Relaxed structures: K2PtSi2

Films of K2PtSi2 with (11-20) faces were cut to different thicknesses. Each has the bulk's composition, and bare surfaces. The in-plane lattice was held at the bulk's, and all atoms relaxed.

K2PtSi2 (P-3m1), relaxed in r2SCAN (VASP):
{"group": "P-3m1", "cell": {"a": 5.702, "c": 6.607}, "sites": [["K", "2d", "1/3", "2/3", 0.215], ["Pt", "1a", 0, 0, 0], ["Si", "2c", 0, 0, 0.3416]]}

K2PtSi2 (P-3m1), relaxed in PBE (VASP):
{"group": "P-3m1", "cell": {"a": 5.765, "c": 6.653}, "sites": [["K", "2d", "1/3", "2/3", 0.2225], ["Pt", "1a", 0, 0, 0], ["Si", "2c", 0, 0, 0.3414]]}

The (11-20) surface of K2PtSi2 (P-3m1), 5.7 Å film, relaxed in r2SCAN (VASP):
10
Lattice="6.6067 0 0 0 9.8753 0 0 0 15.8698" pbc="T T F"
K 5.237 2.058 6.441
K 1.37 7.817 6.441
Si 2.275 4.65 6.808
Si 4.332 5.225 6.808
Pt 0 4.938 6.958
Pt 0 0 8.912
Si 4.332 0.287 9.062
Si 2.275 9.588 9.062
K 1.37 2.88 9.429
K 5.237 6.996 9.429

The (11-20) surface of K2PtSi2 (P-3m1), 5.7 Å film, relaxed in PBE (VASP):
10
Lattice="6.6534 0 0 0 9.986 0 0 0 15.8698" pbc="T T F"
K 5.195 2.087 6.475
K 1.458 7.899 6.475
Si 2.291 4.695 6.757
Si 4.363 5.291 6.757
Pt 0 4.993 6.9
Pt 0 0 8.97
Si 4.363 0.298 9.113
Si 2.291 9.688 9.113
K 1.458 2.906 9.394
K 5.195 7.08 9.394

The (11-20) surface of K2PtSi2 (P-3m1), 8.6 Å film, relaxed in r2SCAN (VASP):
15
Lattice="6.6067 0 0 0 9.8753 0 0 0 18.7397" pbc="T T F"
Si 2.273 4.641 6.388
Si 4.334 5.234 6.388
Pt 0 4.938 6.559
K 5.081 2.009 6.842
K 1.526 7.866 6.842
Pt 0 0 9.37
Si 2.264 0.227 9.37
K 1.395 3.501 9.37
K 5.212 6.374 9.37
Si 4.342 9.649 9.37
K 5.081 2.009 11.898
K 1.526 7.866 11.898
Pt 0 4.938 12.181
Si 2.273 4.641 12.351
Si 4.334 5.234 12.351

The (11-20) surface of K2PtSi2 (P-3m1), 8.6 Å film, relaxed in PBE (VASP):
15
Lattice="6.6534 0 0 0 9.986 0 0 0 18.7397" pbc="T T F"
Si 2.288 4.687 6.363
Si 4.365 5.299 6.363
Pt 0 4.993 6.524
K 5.062 2.051 6.856
K 1.591 7.935 6.856
Pt 0 0 9.37
Si 2.281 0.247 9.37
K 1.428 3.552 9.37
K 5.226 6.434 9.37
Si 4.373 9.739 9.37
K 5.062 2.051 11.883
K 1.591 7.935 11.883
Pt 0 4.993 12.215
Si 2.288 4.687 12.377
Si 4.365 5.299 12.377

The (11-20) surface of K2PtSi2 (P-3m1), 11.5 Å film, relaxed in r2SCAN (VASP):
20
Lattice="6.6067 0 0 0 9.8753 0 0 0 21.6095" pbc="T T F"
Si 2.276 4.621 6.641
Si 4.331 5.254 6.641
K 5.163 2.045 6.752
Pt 0 4.938 6.82
K 1.444 7.83 6.752
Pt 0 0 9.135
Si 2.27 0.245 9.102
Si 4.337 9.63 9.102
K 1.45 3.483 9.654
K 5.157 6.392 9.654
K 5.157 1.455 11.956
K 1.45 8.421 11.956
Si 4.337 4.693 12.507
Pt 0 4.938 12.475
Si 2.27 5.183 12.507
Pt 0 0 14.789
K 1.444 2.893 14.858
K 5.163 6.982 14.858
Si 4.331 0.316 14.969
Si 2.276 9.559 14.969

The (11-20) surface of K2PtSi2 (P-3m1), 11.5 Å film, relaxed in PBE (VASP):
20
Lattice="6.6534 0 0 0 9.986 0 0 0 21.6095" pbc="T T F"
Si 2.291 4.667 6.582
Si 4.363 5.319 6.582
Pt 0 4.993 6.746
K 5.134 2.08 6.773
K 1.52 7.906 6.773
Pt 0 0 9.139
Si 2.286 0.263 9.111
Si 4.368 9.723 9.111
K 1.485 3.537 9.627
K 5.168 6.449 9.627
K 5.168 1.456 11.982
K 1.485 8.53 11.982
Si 4.368 4.73 12.498
Pt 0 4.993 12.471
Si 2.286 5.256 12.498
K 1.52 2.913 14.836
K 5.134 7.073 14.836
Pt 0 0 14.863
Si 4.363 0.326 15.028
Si 2.291 9.66 15.028
